Relaxed structures: Y2Co17

One point defect at a time was put into Y2Co17: Co vacancy (10-fold site); Y vacancy. The perfect cell has 38 atoms. Its lattice was held, and the atoms relaxed.

A neutral Co vacancy (10-fold site) in Y2Co17 (R-3m), 38-atom cell, spin-polarized, relaxed in r2SCAN:
{"group": "C2/m", "cell": {"a": 14.318, "b": 8.266, "c": 9.38, "beta": 120.59}, "sites": [["Co", "2a", 0, 0, 0], ["Co", "4e", 0.25, 0.25, 0], ["Co", "4f", 0.25, 0.25, 0.5], ["Co", "4i", 0.1713, 0.5, 0.009], ["Co", "4i", 0.1726, 0, 0.5142], ["Co", "4i", 0.2031, 0, 0.1079], ["Co", "4i", 0.205, 0.5, 0.61], ["Co", "8j", 0.0766, 0.2637, 0.4834], ["Co", "8j", 0.0801, 0.2475, 0.9852], ["Co", "8j", 0.0971, 0.3559, 0.7399], ["Co", "8j", 0.1016, 0.1467, 0.2493], ["Co", "8j", 0.248, 0.2165, 0.7479], ["Y", "4i", 0.0795, 0, 0.7339], ["Y", "4i", 0.0823, 0.5, 0.2335]]}

A neutral Co vacancy (10-fold site) in Y2Co17 (R-3m), 38-atom cell, spin-polarized, relaxed in PBEsol:
{"group": "C2/m", "cell": {"a": 14.158, "b": 8.174, "c": 9.24, "beta": 120.71}, "sites": [["Co", "2a", 0, 0, 0], ["Co", "4e", 0.25, 0.25, 0], ["Co", "4f", 0.25, 0.25, 0.5], ["Co", "4i", 0.1719, 0, 0.5194], ["Co", "4i", 0.1749, 0.5, 0.0191], ["Co", "4i", 0.2018, 0, 0.1056], ["Co", "4i", 0.2045, 0.5, 0.6057], ["Co", "8j", 0.0743, 0.2636, 0.4772], ["Co", "8j", 0.0776, 0.248, 0.979], ["Co", "8j", 0.1013, 0.3593, 0.741], ["Co", "8j", 0.1048, 0.1448, 0.2497], ["Co", "8j", 0.2486, 0.2136, 0.7488], ["Y", "4i", 0.078, 0, 0.7339], ["Y", "4i", 0.08, 0.5, 0.2316]]}

A neutral Y vacancy in Y2Co17 (R-3m), 38-atom cell, spin-polarized, relaxed in r2SCAN:
{"group": "R3m", "cell": {"a": 8.266, "c": 24.225}, "sites": [["Co", "3a", 0, 0, 0.0448], ["Co", "3a", 0, 0, 0.453], ["Co", "3a", 0, 0, 0.5483], ["Co", "3a", 0, 0, 0.9501], ["Co", "9b", 0.0014, 0.5007, 0.2502], ["Co", "9b", 0.0038, 0.5019, 0.7499], ["Co", "9b", 0.0046, 0.5023, 0.4238], ["Co", "9b", 0.0068, 0.5034, 0.0791], ["Co", "9b", 0.0082, 0.5041, 0.5765], ["Co", "9b", 0.1683, 0.3365, 0.2552], ["Co", "18c", 0.0023, 0.2918, 0.4999], ["Co", "18c", 0.0411, 0.3742, 0.6666], ["Y", "3a", 0, 0, 0.1707], ["Y", "3a", 0, 0, 0.328], ["Y", "3a", 0, 0, 0.6742]]}

A neutral Y vacancy in Y2Co17 (R-3m), 38-atom cell, spin-polarized, relaxed in PBEsol:
{"group": "R3m", "cell": {"a": 8.174, "c": 23.832}, "sites": [["Co", "3a", 0, 0, 0.0472], ["Co", "3a", 0, 0, 0.4521], ["Co", "3a", 0, 0, 0.5485], ["Co", "3a", 0, 0, 0.9493], ["Co", "9b", 0.0019, 0.5009, 0.7502], ["Co", "9b", 0.0026, 0.5013, 0.2503], ["Co", "9b", 0.0039, 0.502, 0.4247], ["Co", "9b", 0.0062, 0.5031, 0.5759], ["Co", "9b", 0.0082, 0.5041, 0.0758], ["Co", "9b", 0.1678, 0.3356, 0.2567], ["Co", "18c", 0.0026, 0.2935, 0.4999], ["Co", "18c", 0.045, 0.378, 0.6669], ["Y", "3a", 0, 0, 0.1718], ["Y", "3a", 0, 0, 0.3275], ["Y", "3a", 0, 0, 0.6738]]}
